Relaxed structures: Hg2Zn2P2BrCl

In Hg2Zn2P2BrCl, every P atom was replaced by As or Sb. Each began in the structure of Hg2Zn2P2BrCl, and the atoms and the lattice relaxed within its symmetry.

Hg2Zn2P2BrCl (P3m1), relaxed in PBEsol (VASP):
{"group": "P3m1", "cell": {"a": 4.012, "c": 14.014}, "sites": [["Br", "1a", 0, 0, 0.6662], ["Cl", "1a", 0, 0, 0.167], ["Hg", "1b", "1/3", "2/3", 0.2779], ["Hg", "1b", "1/3", "2/3", 0.7878], ["P", "1b", "1/3", "2/3", 0.4491], ["P", "1b", "1/3", "2/3", 0.9589], ["Zn", "1a", 0, 0, 0.4667], ["Zn", "1a", 0, 0, 0.9784]]}

Hg2Zn2As2BrCl (P3m1), held on the lattice of Hg2Zn2P2BrCl, relaxed in PBEsol (VASP):
{"group": "P3m1", "cell": {"a": 4.009, "c": 14.024}, "sites": [["As", "1b", "1/3", "2/3", 0.4507], ["As", "1b", "1/3", "2/3", 0.9598], ["Br", "1a", 0, 0, 0.6634], ["Cl", "1a", 0, 0, 0.1644], ["Hg", "1b", "1/3", "2/3", 0.2733], ["Hg", "1b", "1/3", "2/3", 0.7829], ["Zn", "1a", 0, 0, 0.4726], ["Zn", "1a", 0, 0, 0.9849]]}
